Relaxed structures: NaI

Films of NaI with (110) faces were cut to different thicknesses. Each has the bulk's composition, and bare surfaces. The in-plane lattice was held at the bulk's, and all atoms relaxed.

The (110) surface of NaI (Fm-3m), 9.1 Å film, relaxed in PBEsol (GPAW):
8
Lattice="4.5289 0 0 0 6.4048 0 0 0 19.797" pbc="T T F"
I 2.264 0 6.404
Na 2.264 3.202 6.793
Na 0 0 8.535
I 0 3.202 8.856
I 2.264 0 10.941
Na 2.264 3.202 11.262
Na 0 0 13.004
I 0 3.202 13.393
